TiW2MoS8 (Pmm2)

This crystal was derived from NbW2MoS8 (Pmm2; itself made from WS2 by substitution) by replacing Nb by Ti.

The geometry is from PBE+D3(BJ) (VASP, 450 eV cutoff) under symmetry constraints. Single-point runs followed with LAK (VASP).

Computing times, on virtual CPUs of a shared server
Method | k-points | One run
PBE+D3(BJ) (VASP) | 10×3×6 | 3.3 min on 2 CPUs
LAK (VASP) | 10×3×6 | 3.5 min on 6 CPUs
One run is the wall time to compute the 12-atom cell from scratch, at fixed geometry with those k-points, plus any analysis of its bands, orbitals and charges, which differs between methods.

The density of states is a broadened average over interpolated bands, and can be 20% or more from the value at the Fermi level itself. The formation energy's elemental references include the S8 molecule.

The crystal is orthorhombic (Pmm2). Its primitive cell in POSCAR format:
TiW2MoS8
1.0
0 3.1744 0
0 0 11.9431
5.5395 0 0
S Ti Mo W
8 1 1 2
Direct
0.5 0.3697 0.1657
0.5 0.8683 0.8328
0.5 0.6303 0.1657
0.5 0.1317 0.8328
0 0.3699 0.666
0 0.8723 0.3326
0 0.6301 0.666
0 0.1277 0.3326
0 0 0.6805
0 0.5 0.3321
0.5 0 0.1591
0.5 0.5 0.834

Method | Formation energy (eV/atom) | Volume per atom (Å³) | Density of states within 0.4 eV of E_F (states/eV per atom)
PBE+D3(BJ) | −1.013 | 17.50 | 0.27
LAK | n/a | n/a | 0.22

It has no band gap in PBE+D3(BJ), and the states at the Fermi level are mainly W d, Ti d and S p.